Relaxed structures: SiSn

A uniaxial stress strained SiSn along [010]. Positive strain is tensile. Indices refer to the conventional cell of the ordered crystal (Cm). The atoms and the rest of the lattice relaxed, so that the only stress is the imposed one.

SiSn (Cm), -1% uniaxial strain along [010], relaxed in PBEsol (VASP):
{"group": "Cm", "cell": {"a": 13.998, "b": 4.153, "c": 6.024, "beta": 115.01}, "sites": [["Si", "2a", 0.1698, 0.5, 0.141], ["Si", "2a", 0.1773, 0, 0.9411], ["Si", "2a", 0.3213, 0, 0.838], ["Sn", "2a", 0.0012, 0.5, 0.2184], ["Sn", "2a", 0.0103, 0, 0.5294], ["Sn", "2a", 0.3201, 0.5, 0.5821]]}

SiSn (Cm), -2% uniaxial strain along [010], relaxed in PBEsol (VASP):
{"group": "Cm", "cell": {"a": 14.015, "b": 4.111, "c": 6.051, "beta": 115.08}, "sites": [["Si", "2a", 0.1698, 0.5, 0.1417], ["Si", "2a", 0.1773, 0, 0.9405], ["Si", "2a", 0.3213, 0, 0.8388], ["Sn", "2a", 0.0011, 0.5, 0.2173], ["Sn", "2a", 0.0103, 0, 0.5305], ["Sn", "2a", 0.3201, 0.5, 0.5812]]}

SiSn (Cm), -3% uniaxial strain along [010], relaxed in PBEsol (VASP):
{"group": "Cm", "cell": {"a": 14.036, "b": 4.069, "c": 6.079, "beta": 115.13}, "sites": [["Si", "2a", 0.1699, 0.5, 0.1424], ["Si", "2a", 0.1774, 0, 0.94], ["Si", "2a", 0.3213, 0, 0.8397], ["Sn", "2a", 0.0011, 0.5, 0.2158], ["Sn", "2a", 0.0104, 0, 0.532], ["Sn", "2a", 0.32, 0.5, 0.5802]]}

SiSn (Cm), -3% uniaxial strain along [010], other dimensions held, relaxed in PBEsol (VASP):
{"group": "Cm", "cell": {"a": 13.983, "b": 4.069, "c": 5.998, "beta": 114.94}, "sites": [["Si", "2a", 0.1697, 0.5, 0.1419], ["Si", "2a", 0.1775, 0, 0.9404], ["Si", "2a", 0.3214, 0, 0.8396], ["Sn", "2a", 0.0011, 0.5, 0.2158], ["Sn", "2a", 0.0104, 0, 0.5322], ["Sn", "2a", 0.3201, 0.5, 0.5801]]}
